Computed properties of Sc2RuNi (P4/mmm)

The starting structure is a calculated one from the Open Quantum Materials Database.

r2SCAN: meta-GGA DFT (our DFT code), gave the structure
HSE06: hybrid DFT (our DFT code), at the r2SCAN geometry
PBEsol: plane-wave DFT (our DFT code), relaxed for itself
PET-OMat-S: machine-learned potential, relaxed for itself

Computing times, on virtual CPUs of a shared AMD EPYC server
Method | k-points | One run
r2SCAN (our DFT code) | 12×12×6 | 26 s on 1 CPU
r2SCAN (VASP) | 12×12×6 | not given
PBEsol (our DFT code) | 12×12×6 | 28 s on 1 CPU
r2SCAN (our DFT code, second run) | 12×12×6 | 19 s on 1 CPU
HSE06 (our DFT code) | 11×11×6 | 44 s on 4 CPUs
PET-OMat-S | n/a | under 1 s on 1 CPU
One run is the wall time to compute the 4-atom cell from scratch, at fixed geometry with those k-points, plus any analysis of its bands, orbitals and charges, which differs between methods.

The properties listed below are for a state with no moment on Ni. The Fermi velocity is from interpolated bands, which at times puts it 10 to 20% too low. HSE06 tends to make a metal's bands too wide and its moments too large, so a GGA is often nearer to measurement. The density of states is a broadened average over interpolated bands, and can be 20% or more from the value at the Fermi level itself.

Property | r2SCAN | HSE06 | PBEsol | PET-OMat-S
Formation energy (eV/atom) | −0.603 | n/a | −0.564 | −0.554
Volume per atom (Å³) | 15.96 | n/a | 15.56 | 16.22
Bulk modulus (GPa) | n/a | n/a | 136 | 118
Density of states at E_F (states/eV per atom) | 0.38 | 0.31 | 0.41 | n/a
Shear modulus (GPa) | n/a | n/a | 64 | 52
Debye temperature from elasticity (K) | n/a | n/a | 412 | 375
Highest phonon at Γ (cm⁻¹) | n/a | n/a | 322 | 300
Mean Fermi velocity (10⁵ m/s) | 4.1 | 5.6 | 3.9 | n/a

It has no band gap in r2SCAN. It has none in HSE06 either. With 16×16×8 k-points in place of 12×12×6, r2SCAN gives a mean Fermi velocity of 4.9 × 10⁵ m/s.

At 0 K, PBEsol finds no imaginary vibration at the zone centre.

The crystal is tetragonal (P4/mmm). Its primitive cell in extended XYZ format, in Å:
4
Lattice="3.2002 0 0 0 3.2002 0 0 0 6.232" pbc="T T T"
Sc 0 0 1.571
Sc 0 0 4.661
Ni 1.6 1.6 0
Ru 1.6 1.6 3.116